Relaxed structures: CdZnCl4

Biaxial strain was applied to CdZnCl4 in the (100) plane. Positive strain is tensile. The atoms and the rest of the lattice relaxed, so that the only stress is the imposed one.

CdZnCl4 (I-4), -0.5% biaxial strain in the (100) plane, relaxed in PBEsol (Quantum ESPRESSO):
{"group": "C2", "cell": {"a": 7.951, "b": 10.485, "c": 5.6, "beta": 134.74}, "sites": [["Cd", "2b", 0, 0.2506, 0.5], ["Cl", "4c", 0.2267, 0.8797, 0.9803], ["Cl", "4c", 0.245, 0.1201, 0.4719], ["Zn", "2a", 0, 0.9998, 0]]}

CdZnCl4 (I-4), -1% biaxial strain in the (100) plane, relaxed in PBEsol (Quantum ESPRESSO):
{"group": "C2", "cell": {"a": 7.961, "b": 10.432, "c": 5.572, "beta": 134.34}, "sites": [["Cd", "2b", 0, 0.2516, 0.5], ["Cl", "4c", 0.2263, 0.8794, 0.9786], ["Cl", "4c", 0.2442, 0.1201, 0.471], ["Zn", "2a", 0, 0.9994, 0]]}

CdZnCl4 (I-4), -1.5% biaxial strain in the (100) plane, relaxed in PBEsol (Quantum ESPRESSO):
{"group": "C2", "cell": {"a": 7.958, "b": 10.38, "c": 5.544, "beta": 134.03}, "sites": [["Cd", "2b", 0, 0.2524, 0.5], ["Cl", "4c", 0.2258, 0.8792, 0.9765], ["Cl", "4c", 0.2442, 0.1201, 0.4709], ["Zn", "2a", 0, 0.9991, 0]]}

CdZnCl4 (I-4), -1.5% biaxial strain in the (100) plane, other dimensions held, relaxed in PBEsol (Quantum ESPRESSO):
{"group": "C2", "cell": {"a": 7.9, "b": 10.38, "c": 5.544, "beta": 134.57}, "sites": [["Cd", "2b", 0, 0.7489, 0.5], ["Cl", "4c", 0.2258, 0.1205, 0.4776], ["Cl", "4c", 0.2494, 0.8798, 0.0229], ["Zn", "2a", 0, 0.0005, 0]]}
